Relaxed structures: In2Ga2SSe3

In In2Ga2SSe3, one S atom in 4 was replaced by P or Br. All runs used one cell of 32 atoms, in which the atoms and the lattice relaxed.

P substituting for S in In2Ga2SSe3 (P3m1), 1 in 4, spin-polarized, relaxed in PBE+D3(BJ) (VASP):
{"group": "P3m1", "cell": {"a": 7.731, "c": 16.024}, "sites": [["Ga", "1b", "1/3", "2/3", 0.169], ["Ga", "1b", "1/3", "2/3", 0.3224], ["Ga", "3d", 0.3207, 0.1604, 0.1651], ["Ga", "3d", 0.333, 0.1665, 0.3196], ["In", "1a", 0, 0, 0.6663], ["In", "1a", 0, 0, 0.8398], ["In", "3d", 0.0001, 0.5001, 0.6663], ["In", "3d", 0.5002, 0.0003, 0.8401], ["P", "1a", 0, 0, 0.1015], ["S", "3d", 0.5004, 0.0009, 0.113], ["Se", "1a", 0, 0, 0.3912], ["Se", "1b", "1/3", "2/3", 0.5799], ["Se", "1b", "1/3", "2/3", 0.9258], ["Se", "3d", 0.3327, 0.1663, 0.926], ["Se", "3d", 0.3334, 0.1667, 0.5801], ["Se", "3d", 0.5005, 0.0009, 0.3913]]}

Br substituting for S in In2Ga2SSe3 (P3m1), 1 in 4, spin-polarized, relaxed in PBE+D3(BJ) (VASP):
{"group": "P3m1", "cell": {"a": 7.787, "c": 16.207}, "sites": [["Br", "1a", 0, 0, 0.1187], ["Ga", "1b", "1/3", "2/3", 0.1663], ["Ga", "1b", "1/3", "2/3", 0.3194], ["Ga", "3d", 0.3409, 0.1705, 0.3238], ["Ga", "3d", 0.389, 0.1945, 0.1749], ["In", "1a", 0, 0, 0.6648], ["In", "1a", 0, 0, 0.8365], ["In", "3d", 0.5001, 0.0003, 0.6654], ["In", "3d", 0.5002, 0.0004, 0.8372], ["S", "3d", 0.0006, 0.5003, 0.1061], ["Se", "1a", 0, 0, 0.386], ["Se", "1b", "1/3", "2/3", 0.5812], ["Se", "1b", "1/3", "2/3", 0.9212], ["Se", "3d", 0.0041, 0.5021, 0.3925], ["Se", "3d", 0.3326, 0.1663, 0.9212], ["Se", "3d", 0.3336, 0.1668, 0.5806]]}
